Computed properties of MgZn5SeTe5 (P3m1)

The starting structure is that of ZnTe (F-43m), with 1/6 of the Zn replaced by Mg and 1/6 of the Te replaced by Se in one ordered arrangement.

How was it computed?
The geometry is from r2SCAN (VASP, 450 eV cutoff) under symmetry constraints. Single-point runs followed with the hybrid HSE06 (VASP).

Computing times, on virtual CPUs of a shared AMD EPYC server
Method | k-points | One run
r2SCAN (VASP) | 7×7×1 | not given
r2SCAN (GPAW) | 7×7×1 | 9.3 min on 8 CPUs
r2SCAN+D3(BJ) (GPAW) | 7×7×1 | 6.7 min on 4 CPUs
SCAN0 (VASP) | 4×4×1 | not given
HSE06 (VASP) | 4×4×1 | not given
One run is the wall time to compute the 12-atom cell from scratch, at fixed geometry with those k-points, plus any analysis of its bands, orbitals and charges, which differs between methods. Semilocal runs correct the energies, forces and stresses of HSE06 (VASP) for a coarse k-mesh, and a single run's time leaves them out.

Spin-orbit coupling is left out of the properties listed below, though the crystal holds Te. The HSE06 k-mesh is coarse, which can put its gap about 0.1 eV off.

Where are the atoms?
The crystal is trigonal (P3m1). Its primitive cell in POSCAR format:
MgZn5SeTe5
1.0
4.3077 0 0
-2.1539 3.7306 0
0 0 21.0765
Mg Zn Se Te
1 5 1 5
Direct
0.6667 0.3333 0.0931
0 0 0.246
0.3333 0.6667 0.4139
0.6667 0.3333 0.5817
0 0 0.7495
0.3333 0.6667 0.917
0 0 0.1289
0.3333 0.6667 0.2884
0.6667 0.3333 0.4561
0 0 0.6238
0.3333 0.6667 0.7915
0.6667 0.3333 0.9599

What does the calculation predict?
Property | Method and value
Band gap (eV) | r2SCAN gives 1.86, HSE06 gives 2.26
Formation energy (eV/atom) | r2SCAN gives −0.708
Volume per atom (Å³) | r2SCAN gives 28.23
Harmonic-mean electron mass (m_e) | r2SCAN gives 0.125, HSE06 gives 0.130

In r2SCAN the gap is direct; the valence edge is mainly Te p; the conduction edge is mainly Zn s and Te s. Local-orbital LDA in the program SIESTA disagrees on the formation energy, giving −0.389 eV/atom. SCAN0 typically makes a semiconductor's gap 0.7 eV too wide. The hybrid SCAN0 in the program VASP disagrees on the band gap, giving 3.13 eV. mBEEF in the program VASP has no result, as its relaxation didn't settle in 14 steps.

What is known of its stability?
At 0 K, the machine-learned potential PET-OMat-S finds no imaginary vibration in a supercell of 48 atoms.